Computed properties of In2SeBrCl3 (Fmm2)

In2SeBrCl3 was built from Tl2SeI4 (I4/mmm) by replacing Tl by In, then replacing I by Cl, then replacing 25% of the Cl by Br in an ordered pattern.

How was it computed?
HSE06: hybrid DFT (our DFT code), gave the structure
r2SCAN: meta-GGA DFT (our DFT code), relaxed for itself
MACE-MPA-0: machine-learned potential, relaxed for itself

Computing times, on virtual CPUs of a shared AMD EPYC server
Method | k-points | One run
HSE06 (our DFT code) | 5×5×5 | 77 s on 4 CPUs
r2SCAN (our DFT code) | 5×5×5 | 63 s on 1 CPU
SCAN+rVV10 (VASP) | 5×5×5 | not given
MACE-MPA-0 | n/a | under 1 s on 1 CPU
One run is the wall time to compute the 7-atom cell from scratch, at fixed geometry with those k-points, plus any analysis of its bands, orbitals and charges, which differs between methods.

The formation energy's elemental references include the Br2 molecule.

Where are the atoms?
The crystal is orthorhombic (Fmm2). Its primitive cell in fractional coordinates:
a, b, c = 6.836, 6.836, 6.696 Å; α, β, γ = 113.71°, 113.71°, 102.25°
Se 0.9967 0.9967 0.9933
Br 0.2508 0.2508 0.5016
Cl 0.7606 0.7606 0.5211
Cl 0.2262 0.7668 0.993
Cl 0.7668 0.2262 0.993
In 0.7495 0.2495 0.499
In 0.2495 0.7495 0.499

In has 2 Br at 3.42 and 6 Cl at 3.33 to 3.42 Å; Se has 1 Br at 2.61 and 3 Cl at 2.43 to 2.45 Å.

What is known of its stability?
At 0 K, HSE06 finds no imaginary vibration at the zone centre, though PBEsol in our DFT code finds a vibration that is very soft or unstable.

What does the calculation predict?
Property | HSE06 | r2SCAN | MACE-MPA-0
Band gap (eV) | 2.40 | 1.43 | n/a
Formation energy (eV/atom) | −0.551 | −0.634 | −0.669
Volume per atom (Å³) | 33.54 | 31.98 | 33.33
Harmonic-mean hole mass (m_e) | n/a | 0.46 | n/a

In HSE06 the gap is indirect. The cohesive energies that follow leave out zero-point motion and spin-orbit coupling. Auxiliary-field quantum Monte Carlo (AFQMC, in our DFT code with VASP) gives a cohesive energy of 2.52 ± 0.11 eV/atom at the HSE06 geometry, while PBEsol gives 2.64, r2SCAN gives 2.40, Hartree-Fock gives 1.15 and the RPA on Hartree-Fock's orbitals gives 2.19.